Relaxed structures from a DFT study of interstitial Fe in ZnInGaO4 (R3m); ordered model

They can include metastable forms, forms that only their symmetry keeps from distorting, and reference structures, such as a clean host or a free molecule. Many lattices were held, and may come from another functional.

A supercell with the defect (1 Fe, 9 Ga, 9 In, 36 O and 9 Zn atoms, charge +3, net moment 5 μB), relaxed in r2SCAN:
64
Lattice="-4.9757 -8.6182 0 -9.9514 0 0 3.3171 -3.8303 -8.603" pbc="T T T"
Zn -6.866 -9.707 -8.431
Zn -3.08 -9.713 -8.426
Zn -4.98 -6.429 -8.426
O -3.444 -7.733 -8.176
O -4.975 -10.409 -8.148
O -6.532 -7.718 -8.146
O 0.011 -7.657 -8.07
O -1.652 -4.777 -8.07
O 1.662 -4.784 -8.051
O -8.419 -10.605 -7.965
O -1.519 -10.612 -7.982
O -4.975 -4.627 -7.982
O -3.294 -9.586 -6.182
O -4.972 -6.679 -6.181
O -1.703 -6.729 -6.205
Ga -4.972 -10.507 -6.078
O -6.649 -9.585 -6.149
Ga -9.965 -7.659 -6.106
Ga -6.611 -7.67 -6.079
Ga -3.335 -7.671 -6.065
O -8.262 -6.729 -6.117
Ga -8.292 -4.787 -6.1
Ga -1.664 -4.799 -6.106
O -0.007 -3.79 -6.119
Ga -8.328 -10.553 -5.991
Ga -11.571 -10.538 -6.013
O -9.953 -9.556 -6.006
Ga -4.96 -4.752 -6.013
O -6.634 -3.83 -5.961
O -3.301 -3.841 -6.006
O -6.574 -7.658 -4.126
O -3.335 -7.671 -4.142
O -10.001 -7.619 -4.132
O -4.959 -4.852 -4.077
O -1.647 -4.85 -4.132
O -8.318 -4.801 -4.134
O -6.682 -1.867 -4.077
O -3.306 -1.908 -4.072
O 0.033 -1.864 -4.126
In -8.291 -6.763 -3.21
In -10.003 -3.798 -3.209
In -6.59 -3.804 -3.207
In -11.633 -6.716 -3.064
In -9.948 -9.564 -3.018
In -6.633 -9.574 -3.008
In -13.274 -9.546 -3.024
In -4.953 -6.722 -3.025
In -3.306 -3.832 -3.019
O -11.615 -8.597 -1.981
O -8.288 -8.572 -2.004
O -4.969 -8.614 -1.97
O -3.302 -5.76 -1.981
O -5.001 -2.887 -2.006
O -1.618 -2.89 -2.004
O -6.79 -5.66 -1.889
O -9.784 -5.648 -1.87
O -8.298 -3.052 -1.888
Fe -8.283 -4.785 -0.938
Zn -11.581 -8.618 -0.023
Zn -8.293 -8.598 -0.036
Zn -3.304 -5.717 -0.024
Zn -4.986 -2.876 -0.035
Zn -1.644 -2.879 -0.036
Zn -0.02 -0.01 -0.019

A supercell with the defect (1 Fe, 25 Ga, 25 In, 100 O and 25 Zn atoms, charge +3, net moment 5 μB), relaxed in r2SCAN:
176
Lattice="-8.2929 -4.7879 8.603 0 9.5758 8.603 -8.2929 4.7879 -8.603" pbc="T T T"
Ga -9.951 3.831 -6.079
Ga -6.642 3.807 -6.083
Ga -8.317 6.708 -6.083
O -8.289 4.79 -5.995
O -9.951 3.831 -4.091
O -6.625 3.78 -4.095
O -8.332 6.736 -4.095
In -9.951 1.854 -3.184
In -11.663 4.818 -3.184
In -8.24 4.819 -3.186
In -13.321 1.885 -3.069
In -6.582 1.884 -3.069
In -3.299 1.909 -3.074
In -9.952 7.721 -3.069
In -8.289 10.552 -3.074
In -4.956 4.782 -3.037
In -6.63 7.681 -3.037
O -4.977 2.86 -1.993
O -6.652 5.735 -2.005
O -8.304 8.623 -1.992
O -11.447 2.967 -1.858
O -8.453 2.964 -1.858
O -9.953 5.561 -1.858
Fe -9.947 3.833 -0.877
Zn -4.877 2.872 -0.03
Zn -6.65 5.737 -0.032
Zn -3.322 5.743 0.001
Zn -4.98 8.616 0.001
Zn -8.244 8.704 -0.03
Zn -11.887 2.712 0.163
Zn -8.022 2.702 0.169
Zn -9.964 6.066 0.169
O -9.954 2.061 0.445
O -11.485 4.712 0.445
O -8.43 4.709 0.441
O -5.002 4.766 0.54
O -6.667 7.649 0.54
O -13.454 1.808 0.599
O -6.449 1.807 0.599
O -3.281 1.883 0.567
O -9.952 7.876 0.599
O -8.303 10.581 0.567
O -9.952 0.055 2.421
O -11.654 2.847 2.408
O -8.251 2.846 2.407
O -13.221 5.717 2.421
O -6.687 5.715 2.416
O -9.954 5.795 2.407
Ga -4.967 -0.981 2.52
Ga -11.609 -0.948 2.519
Ga -8.294 -0.947 2.519
Ga -9.953 1.938 2.546
Ga -3.294 1.92 2.52
O -1.659 2.886 2.531
Ga -14.918 4.784 2.519
Ga -11.591 4.775 2.545
Ga -8.317 4.774 2.545
Ga -4.987 4.783 2.518
Ga -1.66 4.801 2.511
O -3.333 5.739 2.485
Ga -13.26 7.654 2.519
Ga -6.644 7.653 2.518
Ga -3.32 7.659 2.507
O -4.989 8.608 2.485
Ga -4.965 10.526 2.511
Ga -11.626 10.552 2.52
Ga -8.277 10.552 2.52
O -6.623 11.484 2.531
O -13.288 -0.029 2.552
O -6.615 -0.03 2.553
O -3.32 0.002 2.608
Ga -13.342 1.873 2.587
Ga -6.561 1.872 2.588
O -14.962 2.87 2.552
O -4.941 2.87 2.552
Ga -9.952 7.746 2.588
O -8.278 8.65 2.552
O -11.626 8.65 2.553
O -9.951 11.488 2.608
O -4.985 -1.007 4.509
O -11.587 -0.945 4.47
O -8.316 -0.945 4.47
O -13.265 1.917 4.503
O -9.952 1.947 4.466
O -6.639 1.917 4.503
O -3.279 1.948 4.508
O -14.905 4.801 4.47
O -11.582 4.771 4.466
O -8.322 4.771 4.465
O -5 4.802 4.468
O -1.659 4.82 4.463
O -13.269 7.634 4.47
O -6.634 7.632 4.468
O -9.952 7.655 4.503
O -3.315 7.662 4.455
O -8.245 10.55 4.508
O -4.948 10.516 4.463
O -11.658 10.55 4.509
In -8.311 -2.878 5.529
In -3.322 5.764 5.528
In -14.941 8.605 5.529
In -4.962 8.605 5.528
In -1.659 8.618 5.526
In -9.952 0.005 5.568
In -6.655 -0.006 5.565
In -11.607 2.875 5.598
In -8.297 2.875 5.598
In -4.981 2.893 5.565
In -13.265 5.743 5.567
In -9.952 5.741 5.598
In -6.639 5.742 5.567
In -11.626 8.603 5.565
In -8.278 8.603 5.565
O -9.952 -1.921 6.609
O -6.633 -1.927 6.611
O -4.959 0.948 6.597
O -11.607 0.954 6.624
O -8.297 0.954 6.624
O -13.27 3.835 6.624
O -9.952 3.83 6.635
O -6.633 3.835 6.624
O -3.307 3.836 6.61
O -14.932 6.706 6.609
O -11.616 6.701 6.624
O -8.288 6.701 6.624
O -4.972 6.705 6.609
O -1.659 6.709 6.599
O -13.278 9.582 6.611
O -9.951 9.595 6.597
O -6.625 9.581 6.61
O -3.313 9.573 6.599
Zn -9.952 -1.913 8.574
Zn -6.734 -1.917 8.573
Zn -8.29 0.954 8.604
Zn -4.968 0.951 8.57
Zn -9.951 3.83 8.613
Zn -6.63 3.829 8.604
Zn -3.367 3.918 8.573
Zn -14.925 6.701 8.574
Zn -11.612 6.707 8.604
Zn -8.292 6.708 8.604
Zn -4.977 6.702 8.573
Zn -1.658 6.723 8.555
Zn -13.32 9.49 8.573
Zn -6.583 9.489 8.573
Zn -9.953 9.586 8.57
Zn -3.3 9.566 8.555
O -9.952 -0.009 9.149
O -6.611 -0.023 9.144
O -11.618 2.868 9.143
O -8.284 2.868 9.143
O -4.943 2.862 9.143
O -13.277 5.749 9.148
O -9.952 5.755 9.143
O -6.626 5.75 9.149
O -11.618 8.65 9.144
O -8.286 8.651 9.143
O -8.331 -2.905 9.17
O -3.308 5.795 9.17
O -14.975 8.601 9.17
O -4.929 8.602 9.17
O -1.659 8.618 9.189
O -8.279 0.952 11.089
Ga -8.29 2.872 11.111
O -9.952 3.83 11.084
O -6.622 3.821 11.088
Ga -9.951 5.748 11.111
Ga -6.645 5.739 11.114
O -11.608 6.718 11.089
O -8.295 6.718 11.088
O -4.987 6.697 11.135
O -8.295 2.874 13.058
O -9.951 5.743 13.058
O -6.662 5.729 13.067
O -8.298 4.785 15.203
Zn -8.31 4.778 17.159

A supercell with the defect (1 Fe, 9 Ga, 9 In, 36 O and 9 Zn atoms, charge +3, net moment 5 μB), relaxed in HSE06:
64
Lattice="-4.9688 -8.6062 0 -9.9376 0 0 3.3125 -3.825 -8.6122" pbc="T T T"
Zn -6.859 -9.693 -8.436
Zn -3.08 -9.703 -8.431
Zn -4.978 -6.424 -8.434
O -4.971 -10.388 -8.171
O -6.519 -7.713 -8.167
O -3.447 -7.728 -8.202
O 0.005 -7.653 -8.083
O -1.656 -4.773 -8.083
O 1.658 -4.778 -8.064
O -8.409 -10.592 -7.972
O -1.52 -10.599 -7.991
O -4.97 -4.625 -7.992
O -6.638 -9.571 -6.156
O -3.295 -9.574 -6.19
O -4.969 -6.675 -6.19
O -1.705 -6.723 -6.211
Ga -4.968 -10.496 -6.083
Ga -9.954 -7.654 -6.123
Ga -6.606 -7.661 -6.084
Ga -3.333 -7.662 -6.081
O -8.253 -6.724 -6.132
Ga -8.284 -4.783 -6.117
Ga -1.668 -4.794 -6.123
O -0.012 -3.784 -6.135
Ga -11.556 -10.528 -6.026
Ga -8.32 -10.542 -6.001
O -9.943 -9.547 -6.013
Ga -4.957 -4.746 -6.027
O -6.627 -3.828 -5.976
O -3.301 -3.84 -6.013
O -3.336 -7.665 -4.16
O -9.987 -7.609 -4.143
O -6.572 -7.646 -4.134
O -8.31 -4.797 -4.15
O -4.959 -4.848 -4.09
O -1.644 -4.845 -4.143
O -6.678 -1.871 -4.09
O -3.302 -1.907 -4.088
O 0.031 -1.869 -4.133
In -8.285 -6.754 -3.224
In -9.991 -3.798 -3.221
In -6.584 -3.802 -3.223
In -11.625 -6.712 -3.097
In -4.947 -6.716 -3.05
In -9.937 -9.553 -3.041
In -6.628 -9.564 -3.024
In -13.258 -9.533 -3.05
In -3.304 -3.83 -3.041
O -11.604 -8.586 -2.01
O -8.28 -8.567 -2.03
O -4.963 -8.603 -1.997
O -3.299 -5.757 -2.011
O -4.993 -2.883 -2.037
O -1.622 -2.887 -2.03
O -9.763 -5.636 -1.885
O -6.79 -5.649 -1.907
O -8.287 -3.06 -1.906
Fe -8.272 -4.781 -0.961
Zn -8.286 -8.588 -0.054
Zn -4.982 -2.875 -0.059
Zn -1.645 -2.879 -0.054
Zn -11.572 -8.606 -0.044
Zn -4.988 -8.617 -0.037
Zn -3.302 -5.717 -0.045

A supercell with the defect (1 Fe, 9 Ga, 9 In, 36 O and 9 Zn atoms, charge +3, net moment 5 μB), relaxed in PBEsol:
64
Lattice="-4.9748 -8.6167 0 -9.9497 0 0 3.3166 -3.8296 -8.5971" pbc="T T T"
Zn -6.838 -9.684 -8.431
Zn -3.106 -9.718 -8.421
Zn -5 -6.453 -8.425
O -3.439 -7.73 -8.183
O -4.976 -10.446 -8.137
O -6.572 -7.696 -8.13
O 0.003 -7.654 -8.077
O -1.652 -4.783 -8.078
O 1.655 -4.786 -8.055
O -8.4 -10.593 -7.982
O -1.527 -10.609 -7.997
O -4.977 -4.639 -7.997
O -6.646 -9.583 -6.153
O -3.297 -9.587 -6.191
O -4.975 -6.682 -6.19
O -1.709 -6.732 -6.212
Ga -4.974 -10.515 -6.081
Ga -9.97 -7.661 -6.113
Ga -6.62 -7.667 -6.082
Ga -3.339 -7.673 -6.071
O -8.275 -6.726 -6.098
Ga -8.296 -4.789 -6.106
Ga -1.669 -4.804 -6.114
O -0.012 -3.801 -6.105
Ga -8.323 -10.551 -6.002
Ga -11.571 -10.538 -6.025
O -9.951 -9.559 -6.023
Ga -4.96 -4.756 -6.027
O -6.634 -3.833 -5.965
O -3.304 -3.841 -6.024
O -6.575 -7.659 -4.13
O -3.339 -7.674 -4.147
O -10.009 -7.627 -4.135
O -4.954 -4.856 -4.088
O -1.657 -4.854 -4.136
O -8.313 -4.799 -4.131
O -6.681 -1.863 -4.087
O -3.309 -1.911 -4.082
O 0.031 -1.865 -4.129
In -8.295 -6.767 -3.226
In -10.007 -3.8 -3.22
In -6.584 -3.802 -3.229
In -11.639 -6.72 -3.068
In -9.949 -9.566 -3.025
In -6.635 -9.575 -3.019
In -13.274 -9.546 -3.029
In -4.953 -6.724 -3.031
In -3.309 -3.834 -3.027
O -11.615 -8.6 -1.987
O -8.288 -8.574 -2.017
O -4.974 -8.617 -1.979
O -3.305 -5.76 -1.988
O -5.005 -2.89 -2.018
O -1.621 -2.89 -2.016
O -6.775 -5.668 -1.903
O -9.778 -5.645 -1.877
O -8.296 -3.042 -1.9
Fe -8.259 -4.778 -0.997
Zn -8.297 -8.605 -0.051
Zn -1.657 -2.877 -0.051
Zn -11.579 -8.617 -0.031
Zn -3.302 -5.717 -0.032
Zn -4.997 -2.882 -0.048
Zn -0.026 -0.015 -0.031
